Computed properties of AgInSn (Imm2)

The starting structure is that of In (I4/mmm), with 1/3 of the In replaced by Sn and 1/3 of the In replaced by Ag in one ordered arrangement.

How was it computed?
We optimised the atoms and lattice with plane-wave PBEsol in VASP, keeping the symmetry.

Computing times, on virtual CPUs of a shared server
Method | k-points | One run
PBEsol (VASP) | 13×13×13 | 4 min on 1 CPU
SCAN (VASP) | 13×13×13 | 5.5 min on 4 CPUs
One run is the wall time to compute the 3-atom cell from scratch, at fixed geometry with those k-points, plus any analysis of its bands, orbitals and charges, which differs between methods.

The plasma energy is the unscreened one, from the bands' slopes on the Fermi surface, which was sampled on a fine grid of its own, and not on the k-mesh. It is not the plasmon's energy, which is shifted by transitions between bands. Among metals that have been measured, Drude fits to optical data mostly come within 10% of such values for simple and noble metals. They are up to about 40% lower for transition metals and their compounds, and lower still for strongly correlated ones. The mean over directions is a root mean square. The product ρλ of resistivity and mean free path follows from the Fermi surface alone, which was sampled on a fine grid of its own, and not on the k-mesh. It assumes one mean free path λ for all electrons, and gives neither ρ nor λ by itself. The smaller it is, the less resistivity a thin film's or wire's surfaces add. As a guide to real films it is rough: among metals that have been measured, fits to resistivity against thickness match it for some, and are larger for most, at times tenfold. The mean over directions is a harmonic one.

Where are the atoms?
data_AgInSn
_symmetry_space_group_name_H-M 'Imm2'
_symmetry_Int_Tables_number 44
_cell_length_a 3.05
_cell_length_b 4.068
_cell_length_c 10.864
_cell_angle_alpha 90
_cell_angle_beta 90
_cell_angle_gamma 90
loop_
_atom_site_label
_atom_site_fract_x
_atom_site_fract_y
_atom_site_fract_z
Ag1 0 0 0.6649
In1 0 0 0.0157
Sn1 0 0 0.3193

What does the calculation predict?
Property | PBEsol
Formation energy (eV/atom) | 0.037
Volume per atom (Å³) | 22.47
Drude plasma energy (mean over directions), in eV | 8.51
Resistivity times mean free path, ρλ (mean over directions), in 10⁻¹⁶ Ω m² | 9.04

It has no band gap in PBEsol. The machine-learned potential MACE-MPA-0 has no result, as it relaxes the parent to another structure.

What is known of its stability?
In PBEsol it is unstable against its elements.